Relaxed structures: LaTiO3

In LaTiO3, every Ti atom was replaced by Sc, Mn or Fe. Each began in the structure of LaTiO3, and the atoms and the lattice relaxed within its symmetry.

LaMnO3 (Pm-3m), spin-polarized, unstable to distortion according to a learned potential, relaxed in PBE (VASP):
{"group": "Pm-3m", "cell": {"a": 3.901}, "sites": [["La", "1a", 0, 0, 0], ["Mn", "1b", 0.5, 0.5, 0.5], ["O", "3c", 0, 0.5, 0.5]]}

LaScO3 (Pm-3m), held on the lattice of LaTiO3, relaxed in PBE (VASP):
{"group": "Pm-3m", "cell": {"a": 3.955}, "sites": [["La", "1a", 0, 0, 0], ["O", "3c", 0, 0.5, 0.5], ["Sc", "1b", 0.5, 0.5, 0.5]]}
